Trigonal Y3SeS2F3 from first principles

This crystal was modelled from YSeF (P-6m2) by replacing 66.7% of the Se by S in an ordered pattern.

Method
r2SCAN: meta-GGA DFT (our DFT code), gave the structure
HSE06: hybrid DFT (VASP), relaxed for itself
PBEsol: plane-wave DFT (our DFT code), relaxed for itself
SevenNet-l3i5: machine-learned potential, relaxed for itself

Computing times, on virtual CPUs of a shared Intel Xeon server
Method | k-points | One run
r2SCAN (our DFT code) | 5×5×5 | 1.8 min on 1 CPU
PBEsol (our DFT code) | 5×5×5 | 48 s on 1 CPU
HSE06 (VASP) | 3×3×3 | not given
SevenNet-l3i5 | n/a | 1 s on 1 CPU
One run is the wall time to compute the 9-atom cell from scratch, at fixed geometry with those k-points, plus any analysis of its bands, orbitals and charges, which differs between methods. Semilocal runs correct the energies, forces and stresses of HSE06 (VASP) for a coarse k-mesh, and a single run's time leaves them out.

The formation energy's elemental references include the S8 molecule. The HSE06 k-mesh is coarse, which can put its gap about 0.05 eV off.

Structure
data_Y3SeS2F3
_symmetry_space_group_name_H-M 'R32'
_symmetry_Int_Tables_number 155
_cell_length_a 6.802
_cell_length_b 6.802
_cell_length_c 11.684
_cell_angle_alpha 90
_cell_angle_beta 90
_cell_angle_gamma 120
loop_
_atom_site_label
_atom_site_fract_x
_atom_site_fract_y
_atom_site_fract_z
F1 0 0.3354 0.5
Se1 0 0 0
S1 0 0 0.3345
Y1 0 0.6715 0.5

Properties
Property | Method and value
Band gap (eV) | r2SCAN gives 2.11, HSE06 gives 2.63, PBEsol gives 1.53
Formation energy (eV/atom) | r2SCAN gives −3.274, HSE06 gives −3.148, PBEsol gives −2.982, SevenNet-l3i5 gives −2.918
Volume per atom (Å³) | r2SCAN gives 17.34, HSE06 gives 17.22, PBEsol gives 16.85, SevenNet-l3i5 gives 17.46
Mean static permittivity | r2SCAN gives 17.8, PBEsol gives 17.6
Bulk modulus (GPa) | PBEsol gives 107, SevenNet-l3i5 gives 97
Harmonic-mean electron mass (m_e) | r2SCAN gives 0.360, HSE06 gives 0.340, PBEsol gives 0.310

In r2SCAN the gap is direct in this ordered cell; the valence edge is mainly S p and Se p; the conduction edge is mainly Y d.

Stability
At 0 K, r2SCAN finds no imaginary vibration at the zone centre. Its r2SCAN energy of mixing from YSeF and YSF in the P-6m2 structure is +7 meV/atom.